Relaxed structures: As2TeSeBr2

The Te and Br atoms of As2TeSeBr2 were arranged in different patterns on the sites that they share. All patterns used one cell of 12 atoms with 6 of these sites, and the atoms and the lattice relaxed.

As2TeSeBr2 (Pm), Pm order with 46% unlike pairs, relaxed in rVV10 (our DFT code):
{"group": "Pm", "cell": {"a": 6.361, "b": 3.939, "c": 6.885, "beta": 90.76}, "sites": [["As", "1a", 0.5004, 0, 0.7715], ["As", "1b", 0.511, 0.5, 0.232], ["Br", "1a", 0.236, 0, 0.4076], ["Br", "1b", 0.7828, 0.5, 0.5901], ["Se", "1a", 0.7381, 0, 0.0817], ["Te", "1b", 0.2318, 0.5, 0.9171]]}

As2TeSeBr2 (Pm), Pm order with 46% unlike pairs, relaxed in LDA (CP2K):
{"group": "Pm", "cell": {"a": 6.235, "b": 3.821, "c": 6.67, "beta": 90.49}, "sites": [["As", "1a", 0.5014, 0, 0.7698], ["As", "1b", 0.5107, 0.5, 0.232], ["Br", "1a", 0.2396, 0, 0.4109], ["Br", "1b", 0.779, 0.5, 0.589], ["Se", "1a", 0.7387, 0, 0.0816], ["Te", "1b", 0.2306, 0.5, 0.9168]]}

As2TeSeBr2 (Pm), Pm order with 62% unlike pairs, relaxed in rVV10 (our DFT code):
{"group": "Pm", "cell": {"a": 6.344, "b": 3.969, "c": 7.155, "beta": 90.3}, "sites": [["As", "1a", 0.5522, 0, 0.8043], ["As", "1b", 0.4591, 0.5, 0.269], ["Br", "1b", 0.2485, 0.5, 0.9118], ["Br", "1b", 0.7599, 0.5, 0.5579], ["Se", "1a", 0.7693, 0, 0.0542], ["Te", "1a", 0.211, 0, 0.4028]]}

As2TeSeBr2 (Pm), Pm order with 62% unlike pairs, relaxed in LDA (CP2K):
{"group": "Pm", "cell": {"a": 6.178, "b": 3.862, "c": 6.811, "beta": 90.29}, "sites": [["As", "1a", 0.5431, 0, 0.7934], ["As", "1b", 0.4714, 0.5, 0.2576], ["Br", "1b", 0.2502, 0.5, 0.9126], ["Br", "1b", 0.7616, 0.5, 0.5684], ["Se", "1a", 0.7577, 0, 0.0657], ["Te", "1a", 0.216, 0, 0.4024]]}

As2TeSeBr2 (Cm), relaxed in LDA (CP2K):
{"group": "Cm", "cell": {"a": 12.382, "b": 7.602, "c": 9.063, "beta": 132.39}, "sites": [["As", "2a", 0.2601, 0, 0.7615], ["As", "2a", 0.2714, 0.5, 0.7696], ["As", "4b", 0.4966, 0.2497, 0.2369], ["Br", "2a", 0.2039, 0.5, 0.3974], ["Br", "2a", 0.2888, 0.5, 0.0878], ["Br", "4b", 0.0388, 0.249, 0.5892], ["Se", "4b", 0.4547, 0.2526, 0.9186], ["Te", "2a", 0.2249, 0, 0.4129], ["Te", "2a", 0.2709, 0, 0.0814]]}

As2TeSeBr2 (P1), relaxed in LDA (CP2K):
12
Lattice="0.1166 -3.9087 -6.2089 -0.1241 -3.8031 6.143 -6.6574 3.8485 -0.044" pbc="T T T"
As -5.106 -1.027 -3.345
As -1.566 -2.906 -3.249
Br -5.988 -2.917 -1.574
Br -2.712 -4.823 -1.511
Br -6.085 0.919 -1.496
Te -2.683 -1.028 -1.385
Te -3.94 1.004 1.298
Br -3.931 -2.816 1.436
Se -0.512 -0.871 1.484
Se -0.594 -4.764 1.583
As -5.131 -0.863 2.908
As -1.742 -3.087 3.192
